Orthorhombic MgBe3C8 from first principles

This crystal was built from MgC2 (P42/mnm) by replacing 75% of the Mg by Be in an ordered pattern.

We optimised the atoms and lattice with plane-wave r2SCAN+rVV10 in our DFT code, keeping the symmetry. We then ran the hybrid HSE06 (our DFT code) on the result. For comparison we relaxed it with rVV10 (VASP).

Computing times, on virtual CPUs of a shared AMD EPYC server
Method | k-points | One run
r2SCAN+rVV10 (our DFT code) | 5×5×5 | 21 s on 1 CPU
r2SCAN+rVV10 (VASP) | 5×5×5 | not given
rVV10 (VASP) | 5×5×5 | not given
HSE06 (our DFT code) | 3×3×3 | 20 s on 1 CPU
One run is the wall time to compute the 12-atom cell from scratch, at fixed geometry with those k-points, plus any analysis of its bands, orbitals and charges, which differs between methods.

The cell's proportions changed by 24% as it relaxed. A machine-learned potential finds that this structure, once disturbed, distorts and gains at least 166 meV per atom. The formation energy's elemental references include diamond-cubic C.

data_MgBe3C8
_symmetry_space_group_name_H-M 'Immm'
_symmetry_Int_Tables_number 71
_cell_length_a 4.693
_cell_length_b 5.276
_cell_length_c 10.015
_cell_angle_alpha 90
_cell_angle_beta 90
_cell_angle_gamma 90
loop_
_atom_site_label
_atom_site_fract_x
_atom_site_fract_y
_atom_site_fract_z
C1 0.3673 0 0.2594
C2 0 0.1197 0
C3 0 0.117 0.5
Be1 0 0 0.2859
Be2 0 0.5 0
Mg1 0.5 0 0

At 0 K, r2SCAN+rVV10 finds it unstable, with imaginary vibration at the zone centre (down to 304i cm⁻¹). In r2SCAN+rVV10 it is unstable against its elements.

Band gap (eV): r2SCAN+rVV10 gives 2.10, HSE06 gives 2.86, rVV10 gives 2.00
Formation energy (eV/atom): r2SCAN+rVV10 gives 0.680, rVV10 gives 0.592
Volume per atom (Å³): r2SCAN+rVV10 gives 10.33, rVV10 gives 10.67
Harmonic-mean electron mass (m_e): r2SCAN+rVV10 gives 0.349, rVV10 gives 0.375
Harmonic-mean hole mass (m_e): rVV10 gives 0.90

In r2SCAN+rVV10 the valence edge is mainly C p; the conduction edge is mainly C p.